Relaxed structures: MgIn2HfO6

In MgIn2HfO6, one In atom in 8 (site 1 of 2) was replaced by Si or Ga. All runs used one cell of 40 atoms, in which the atoms and the lattice relaxed.

MgIn2HfO6 (R3), relaxed in r2SCAN+SOC:
{"group": "R3", "cell": {"a": 5.389, "c": 14.404}, "sites": [["Hf", "3a", 0, 0, 0.4998], ["In", "3a", 0, 0, 0.2146], ["In", "3a", 0, 0, 0.7112], ["Mg", "3a", 0, 0, 0.9997], ["O", "9b", 0.0167, 0.7124, 0.6011], ["O", "9b", 0.0191, 0.3109, 0.1023]]}

Si substituting for In (site 1 of 2) in MgIn2HfO6 (R3), 1 in 8, relaxed in r2SCAN:
{"group": "R3", "cell": {"a": 10.711, "c": 14.38}, "sites": [["Hf", "3a", 0, 0, 0.4992], ["Hf", "9b", 0.0055, 0.5, 0.4979], ["In", "3a", 0, 0, 0.2874], ["In", "9b", 0.1646, 0.8273, 0.6163], ["In", "9b", 0.1656, 0.83, 0.1182], ["Mg", "3a", 0, 0, 0.0018], ["Mg", "9b", 0.1706, 0.8277, 0.3354], ["O", "9b", 0.0055, 0.15, 0.7451], ["O", "9b", 0.0056, 0.8157, 0.2307], ["O", "9b", 0.0077, 0.8674, 0.8911], ["O", "9b", 0.008, 0.354, 0.8996], ["O", "9b", 0.008, 0.6482, 0.3961], ["O", "9b", 0.0155, 0.1579, 0.3995], ["O", "9b", 0.1691, 0.4775, 0.7297], ["O", "9b", 0.1768, 0.6885, 0.2308], ["Si", "3a", 0, 0, 0.7982]]}

Si substituting for In (site 1 of 2) in MgIn2HfO6 (R3), 1 in 8, relaxed in PBEsol:
{"group": "R3", "cell": {"a": 10.707, "c": 14.369}, "sites": [["Hf", "3a", 0, 0, 0.499], ["Hf", "9b", 0.0052, 0.4995, 0.4978], ["In", "3a", 0, 0, 0.2871], ["In", "9b", 0.1647, 0.8273, 0.6159], ["In", "9b", 0.1654, 0.8296, 0.1178], ["Mg", "3a", 0, 0, 0.0023], ["Mg", "9b", 0.1711, 0.828, 0.3354], ["O", "9b", 0.0056, 0.8154, 0.2309], ["O", "9b", 0.0059, 0.1508, 0.7452], ["O", "9b", 0.0081, 0.8677, 0.8911], ["O", "9b", 0.0082, 0.6479, 0.3961], ["O", "9b", 0.0083, 0.3545, 0.8998], ["O", "9b", 0.0156, 0.1576, 0.3995], ["O", "9b", 0.1691, 0.4775, 0.7298], ["O", "9b", 0.177, 0.6885, 0.2309], ["Si", "3a", 0, 0, 0.7987]]}

Si substituting for In (site 1 of 2) in MgIn2HfO6 (R3), 1 in 8, relaxed in r2SCAN+SOC:
{"group": "R3", "cell": {"a": 10.708, "c": 14.378}, "sites": [["Hf", "3a", 0, 0, 0.4992], ["Hf", "9b", 0.0055, 0.5, 0.4979], ["In", "3a", 0, 0, 0.2874], ["In", "9b", 0.1646, 0.8273, 0.6163], ["In", "9b", 0.1656, 0.83, 0.1182], ["Mg", "3a", 0, 0, 0.0018], ["Mg", "9b", 0.1706, 0.8277, 0.3354], ["O", "9b", 0.0056, 0.15, 0.7451], ["O", "9b", 0.0056, 0.8156, 0.2307], ["O", "9b", 0.0077, 0.8674, 0.8911], ["O", "9b", 0.008, 0.354, 0.8996], ["O", "9b", 0.008, 0.6481, 0.3961], ["O", "9b", 0.0155, 0.1578, 0.3995], ["O", "9b", 0.1691, 0.4775, 0.7297], ["O", "9b", 0.1768, 0.6885, 0.2308], ["Si", "3a", 0, 0, 0.7982]]}

Ga substituting for In (site 1 of 2) in MgIn2HfO6 (R3), 1 in 8, relaxed in r2SCAN:
{"group": "R3", "cell": {"a": 10.713, "c": 14.38}, "sites": [["Ga", "3a", 0, 0, 0.7874], ["Hf", "3a", 0, 0, 0.4995], ["Hf", "9b", 0.0062, 0.503, 0.5002], ["In", "3a", 0, 0, 0.2879], ["In", "9b", 0.0006, 0.5005, 0.786], ["In", "9b", 0.0013, 0.5017, 0.2889], ["Mg", "3a", 0, 0, 0.998], ["Mg", "9b", 0.1683, 0.8312, 0.3347], ["O", "9b", 0.0048, 0.8562, 0.8952], ["O", "9b", 0.0078, 0.6517, 0.398], ["O", "9b", 0.0087, 0.3535, 0.8987], ["O", "9b", 0.009, 0.8212, 0.2307], ["O", "9b", 0.0101, 0.1542, 0.3987], ["O", "9b", 0.0129, 0.1731, 0.7353], ["O", "9b", 0.1725, 0.4813, 0.7314], ["O", "9b", 0.176, 0.6882, 0.2303]]}

Ga substituting for In (site 1 of 2) in MgIn2HfO6 (R3), 1 in 8, relaxed in PBEsol:
{"group": "R3", "cell": {"a": 10.713, "c": 14.364}, "sites": [["Ga", "3a", 0, 0, 0.7873], ["Hf", "3a", 0, 0, 0.4996], ["Hf", "9b", 0.006, 0.5028, 0.5002], ["In", "3a", 0, 0, 0.2877], ["In", "9b", 0.0006, 0.5005, 0.7854], ["In", "9b", 0.0013, 0.5016, 0.2884], ["Mg", "3a", 0, 0, 0.9981], ["Mg", "9b", 0.1685, 0.8313, 0.3346], ["O", "9b", 0.0051, 0.8565, 0.8952], ["O", "9b", 0.008, 0.6516, 0.3982], ["O", "9b", 0.0091, 0.8209, 0.2309], ["O", "9b", 0.0092, 0.354, 0.8989], ["O", "9b", 0.0105, 0.1541, 0.399], ["O", "9b", 0.0132, 0.1739, 0.7354], ["O", "9b", 0.1729, 0.4813, 0.7315], ["O", "9b", 0.1763, 0.6886, 0.2305]]}

Ga substituting for In (site 1 of 2) in MgIn2HfO6 (R3), 1 in 8, relaxed in r2SCAN+SOC:
{"group": "R3", "cell": {"a": 10.71, "c": 14.38}, "sites": [["Ga", "3a", 0, 0, 0.7874], ["Hf", "3a", 0, 0, 0.4996], ["Hf", "9b", 0.0061, 0.503, 0.5002], ["In", "3a", 0, 0, 0.2881], ["In", "9b", 0.0006, 0.5005, 0.786], ["In", "9b", 0.0013, 0.5016, 0.2888], ["Mg", "3a", 0, 0, 0.9979], ["Mg", "9b", 0.1683, 0.8312, 0.3347], ["O", "9b", 0.0049, 0.8562, 0.8952], ["O", "9b", 0.0078, 0.6517, 0.3981], ["O", "9b", 0.0088, 0.3536, 0.8987], ["O", "9b", 0.0089, 0.8212, 0.2307], ["O", "9b", 0.0102, 0.1543, 0.3989], ["O", "9b", 0.0129, 0.1732, 0.7353], ["O", "9b", 0.1725, 0.4813, 0.7313], ["O", "9b", 0.176, 0.6882, 0.2304]]}
